Relaxed structures: GeSb2Se2Te2

Sheets with different numbers of (0001) layers were taken from layered GeSb2Se2Te2, stacked as in the bulk. Indices refer to the conventional cell of the ordered crystal (R3m). Each sheet stands free in vacuum, and its atoms and in-plane lattice relaxed.

GeSb2Se2Te2 (R3m), relaxed in rev-vdW-DF2 (Quantum ESPRESSO):
{"group": "R3m", "cell": {"a": 4.165, "c": 39.902}, "sites": [["Ge", "3a", 0, 0, 0.5714], ["Sb", "3a", 0, 0, 0.4307], ["Sb", "3a", 0, 0, 0.9942], ["Se", "3a", 0, 0, 0.1351], ["Se", "3a", 0, 0, 0.2891], ["Te", "3a", 0, 0, 0.7116], ["Te", "3a", 0, 0, 0.868]]}

A sheet of GeSb2Se2Te2 (R3m), 1 layer, relaxed in rev-vdW-DF2 (Quantum ESPRESSO):
7
Lattice="4.1275 0 0 -2.0637 3.5745 0 0 0 23.6658" pbc="T T F"
Se 0 0 6.467
Sb 0 2.383 7.967
Te 2.064 1.191 10.061
Sb 0 0 12.118
Se 0 2.383 13.674
Ge 2.064 1.191 15.739
Te 0 0 17.215
